Computed properties of Ti2VN3 (I4/mmm)

The starting structure is that of TiN (Fm-3m), with 1/3 of the Ti replaced by V in one ordered arrangement.

How was it computed?
VASP relaxed the cell in r2SCAN, with PBE PAW potentials (N, Ti_sv, V_sv), a 520 eV cutoff, Gaussian smearing of 0.1 eV. A copy was also relaxed with PBEsol (VASP) and the machine-learned potential PET-OMat-S.

Computing times, on virtual CPUs of a shared AMD EPYC server
Method | k-points | One run
r2SCAN (VASP) | 14×14×14 | not given
r2SCAN (GPAW) | 14×14×14 | 27 min on 8 CPUs
PBEsol (VASP) | 14×14×14 | not given
r2SCAN+rVV10 (VASP) | 14×14×14 | not given
PET-OMat-S | n/a | under 1 s on 1 CPU
One run is the wall time to compute the 6-atom cell from scratch, at fixed geometry with those k-points, plus any analysis of its bands, orbitals and charges, which differs between methods.

The density of states is a broadened average over interpolated bands, and can be 20% or more from the value at the Fermi level itself.

Where are the atoms?
Tetragonal, I4/mmm (No. 139), with a = 2.965 Å, c = 12.639 Å
N 4e (0, 0, 0.1677), 2b (0, 0, 1/2)
Ti 4e (0, 0, 0.3398)
V 2a (0, 0, 0)

What is known of its stability?
At 0 K, PET-OMat-S finds it unstable, with imaginary vibration in a supercell of 24 atoms (down to 130i cm⁻¹).

What does the calculation predict?
Property | r2SCAN | PBEsol | PET-OMat-S
Formation energy (eV/atom) | −1.718 | −1.702 | −1.531
Volume per atom (Å³) | 9.26 | 9.03 | 9.36
Bulk modulus (GPa) | n/a | n/a | 260
Density of states at E_F (states/eV per atom) | 0.52 | 0.55 | n/a

It has no band gap in r2SCAN, and the states at the Fermi level are mainly V d and Ti d.